Cd3ZnTe2Se2 (C2)

Cd3ZnTe2Se2 was modelled from Cd3ZnTe4 (I-42m) by replacing 50% of the Te by Se in an ordered pattern.

GPAW relaxed the cell in PBEsol, with GPAW's PBE PAW data sets, plane waves to 550 eV, Gaussian smearing of 0.02 eV. That geometry also served for the hybrid HSE06 (VASP). A copy was also relaxed with the machine-learned potential PET-OMat-S.

Computing times, on virtual CPUs of a shared Intel Xeon server
Method | k-points | One run
PBEsol (GPAW) | 5×5×5 | 3.4 min on 4 CPUs
r2SCAN (GPAW) | 5×5×5 | 7.6 min on 8 CPUs
rMS-RPBEl (VASP) | 5×5×5 | not given
HSE06 (VASP) | 3×3×3 | not given
DSH (VASP) | 3×3×3 | not given
PET-OMat-S | n/a | under 1 s on 1 CPU
One run is the wall time to compute the 8-atom cell from scratch, at fixed geometry with those k-points, plus any analysis of its bands, orbitals and charges, which differs between methods. One run of DSH (VASP) leaves out the run for its permittivity.

Spin-orbit coupling is left out of the properties listed below, though the crystal holds Te.

The crystal is monoclinic (C2). Its primitive cell in extended XYZ format, in Å:
8
Lattice="-3.0842 3.0564 6.1351 3.0842 -3.1062 6.1601 3.0842 3.1062 -6.1601" pbc="T T T"
Zn 0.142 -0.025 6.148
Cd 6.042 0 0
Cd 3.066 -0.142 3.074
Cd -0.018 3.198 3.061
Se 1.47 -1.485 4.688
Se 1.47 1.435 7.608
Te 1.624 1.614 1.468
Te -1.46 1.443 4.667

Property | Method and value
Band gap (eV) | PBEsol gives 0.64, HSE06 gives 1.68
Formation energy (eV/atom) | PBEsol gives −0.478, PET-OMat-S gives −0.544
Volume per atom (Å³) | PBEsol gives 29.21, PET-OMat-S gives 31.23
Bulk modulus (GPa) | PBEsol gives 50, PET-OMat-S gives 41
Shear modulus (GPa) | PBEsol gives 17, PET-OMat-S gives 17
Debye temperature from elasticity (K) | PBEsol gives 187, PET-OMat-S gives 185

In PBEsol the gap is direct; the valence edge is mainly Te p and Se p; the conduction edge is mainly Cd s and Te s.

At 0 K, PBEsol finds no imaginary vibration at the zone centre. Its PBEsol energy of mixing from Cd3ZnTe4 and Cd3ZnSe4 in the I-42m structure is +8 meV/atom.